Relaxed structures: MgMnC2O6

In MgMnC2O6, one Mn atom in 4 was replaced by Fe or Cu. All runs used one cell of 40 atoms, in which the atoms and the lattice relaxed.

MgMnC2O6 (R-3), spin-polarized, relaxed in r2SCAN+rVV10:
{"group": "R-3", "cell": {"a": 4.693, "c": 15.136}, "sites": [["C", "6c", 0, 0, 0.2527], ["Mg", "3a", 0, 0, 0], ["Mn", "3b", 0, 0, 0.5], ["O", "18f", 0.0121, 0.2797, 0.7476]]}

Fe substituting for Mn in MgMnC2O6 (R-3), 1 in 4, spin-polarized, relaxed in r2SCAN:
{"group": "R-3", "cell": {"a": 9.387, "c": 15.204}, "sites": [["C", "6c", 0, 0, 0.2532], ["C", "18f", 0.0015, 0.5, 0.252], ["Fe", "3b", 0, 0, 0.5], ["Mg", "3a", 0, 0, 0], ["Mg", "9e", 0, 0.5, 0], ["Mn", "9d", 0, 0.5, 0.5], ["O", "18f", 0.0056, 0.866, 0.2528], ["O", "18f", 0.0061, 0.3656, 0.2526], ["O", "18f", 0.027, 0.8294, 0.5838], ["O", "18f", 0.0339, 0.1953, 0.081]]}

Fe substituting for Mn in MgMnC2O6 (R-3), 1 in 4, spin-polarized, relaxed in PBEsol:
{"group": "R-3", "cell": {"a": 9.383, "c": 15.125}, "sites": [["C", "6c", 0, 0, 0.2528], ["C", "18f", 0.0016, 0.5001, 0.2515], ["Fe", "3b", 0, 0, 0.5], ["Mg", "3a", 0, 0, 0], ["Mg", "9e", 0, 0.5, 0], ["Mn", "9d", 0, 0.5, 0.5], ["O", "18f", 0.004, 0.8647, 0.2524], ["O", "18f", 0.0048, 0.3644, 0.2521], ["O", "18f", 0.027, 0.8308, 0.5833], ["O", "18f", 0.0326, 0.1956, 0.0813]]}

Fe substituting for Mn in MgMnC2O6 (R-3), 1 in 4, spin-polarized, relaxed in r2SCAN+rVV10:
{"group": "R-3", "cell": {"a": 9.367, "c": 15.085}, "sites": [["C", "6c", 0, 0, 0.2531], ["C", "18f", 0.0015, 0.5, 0.252], ["Fe", "3b", 0, 0, 0.5], ["Mg", "3a", 0, 0, 0], ["Mg", "9e", 0, 0.5, 0], ["Mn", "9d", 0, 0.5, 0.5], ["O", "18f", 0.0056, 0.8658, 0.2528], ["O", "18f", 0.0062, 0.3654, 0.2526], ["O", "18f", 0.0266, 0.8293, 0.5838], ["O", "18f", 0.0336, 0.195, 0.081]]}

Cu substituting for Mn in MgMnC2O6 (R-3), 1 in 4, spin-polarized, relaxed in r2SCAN:
{"group": "R-3", "cell": {"a": 9.37, "c": 15.161}, "sites": [["C", "6c", 0, 0, 0.2534], ["C", "18f", 0.0023, 0.5003, 0.2514], ["Cu", "3b", 0, 0, 0.5], ["Mg", "3a", 0, 0, 0], ["Mg", "9e", 0, 0.5, 0], ["Mn", "9d", 0, 0.5, 0.5], ["O", "18f", 0.0051, 0.8656, 0.253], ["O", "18f", 0.006, 0.365, 0.2522], ["O", "18f", 0.0269, 0.8301, 0.5832], ["O", "18f", 0.0339, 0.1957, 0.0813]]}

Cu substituting for Mn in MgMnC2O6 (R-3), 1 in 4, spin-polarized, relaxed in PBEsol:
{"group": "R-3", "cell": {"a": 9.363, "c": 15.07}, "sites": [["C", "6c", 0, 0, 0.2528], ["C", "18f", 0.0006, 0.5007, 0.2509], ["Cu", "3b", 0, 0, 0.5], ["Mg", "3a", 0, 0, 0], ["Mg", "9e", 0, 0.5, 0], ["Mn", "9d", 0, 0.5, 0.5], ["O", "18f", 0.002, 0.3633, 0.2507], ["O", "18f", 0.0038, 0.8643, 0.2524], ["O", "18f", 0.0277, 0.8299, 0.5849], ["O", "18f", 0.03, 0.1935, 0.0828]]}

Cu substituting for Mn in MgMnC2O6 (R-3), 1 in 4, spin-polarized, relaxed in r2SCAN+rVV10:
{"group": "R-3", "cell": {"a": 9.348, "c": 15.043}, "sites": [["C", "6c", 0, 0, 0.2534], ["C", "18f", 0.0023, 0.5004, 0.2514], ["Cu", "3b", 0, 0, 0.5], ["Mg", "3a", 0, 0, 0], ["Mg", "9e", 0, 0.5, 0], ["Mn", "9d", 0, 0.5, 0.5], ["O", "18f", 0.0052, 0.8653, 0.253], ["O", "18f", 0.0059, 0.3648, 0.2521], ["O", "18f", 0.0266, 0.83, 0.5833], ["O", "18f", 0.0335, 0.1953, 0.0814]]}
